Computed properties of In2Ga5As7 (I-4m2)

In2Ga5As7 was built from In2Ga5Sb7 (I-4m2; itself made from GaSb by substitution) by replacing Sb by As.

The geometry is from r2SCAN (our DFT code, 500 eV cutoff) under symmetry constraints. Single-point runs followed with the hybrid HSE06 (our DFT code).

Computing times, on virtual CPUs of a shared AMD EPYC server
Method | k-points | One run
r2SCAN (our DFT code) | 6×6×6 | 1.9 min on 2 CPUs
TM (VASP) | 6×6×6 | not given
HSE03+SOC (our DFT code) | 3×3×3 | 3.8 min on 8 CPUs
HSE06 (our DFT code) | 3×3×3 | 95 s on 2 CPUs
One run is the wall time to compute the 14-atom cell from scratch, at fixed geometry with those k-points, plus any analysis of its bands, orbitals and charges, which differs between methods.

For the thermal conductivity, force constants were fitted to randomly displaced supercells, with k-meshes of their own, for the phonons' Boltzmann equation with three-phonon, four-phonon and isotope scattering. The crystal is perfect, ordered and at its 0 K volume, and conduction and scattering by electrons are left out. With r2SCAN or PBEsol, half of about 90 measured crystals came within a fifth and nine in ten within a factor of 2, not counting the softest and most anharmonic, for which no value is given. Where a gap was too narrow for Born charges, long-range dipole forces are left out, which in tests changed a value by up to about 10%. A random alloy can conduct several times less than an ordered one, and tens of times less if its masses differ widely. A learned potential lacks long-range dipole forces, and is typically 10 to 25% from DFT.

The crystal is tetragonal (I-4m2). Its primitive cell in fractional coordinates:
a, b, c = 4.091, 4.091, 20.545 Å; α, β, γ = 95.71°, 84.29°, 90°
Ga 0.8525 0.1475 0.2949
Ga 0.2842 0.7158 0.4317
Ga 0.7158 0.2842 0.5683
Ga 0.1475 0.8525 0.7051
Ga 0 0 0
In 0.5738 0.4262 0.8525
In 0.4262 0.5738 0.1475
As 0.3183 0.1817 0.3634
As 0.75 0.75 0.5
As 0.1817 0.3183 0.6366
As 0.6136 0.8864 0.7728
As 0.0339 0.4661 0.9321
As 0.4661 0.0339 0.0679
As 0.8864 0.6136 0.2272

Band gap (eV): r2SCAN gives 0.53, HSE06 gives 0.93
Formation energy (eV/atom): r2SCAN gives −0.419
Volume per atom (Å³): r2SCAN gives 24.32
Mean lattice thermal conductivity at 300 K (W/(m K)): r2SCAN gives 18.2

In r2SCAN the gap is direct; the valence edge is mainly As p; the conduction edge is mainly Ga s and As s. Local-orbital PBEsol in the program CP2K disagrees on the band gap, giving 0.00 eV. PBEsol in our DFT code disagrees on the band gap, giving 0.04 eV.

At 0 K, r2SCAN finds no imaginary vibration at the zone centre.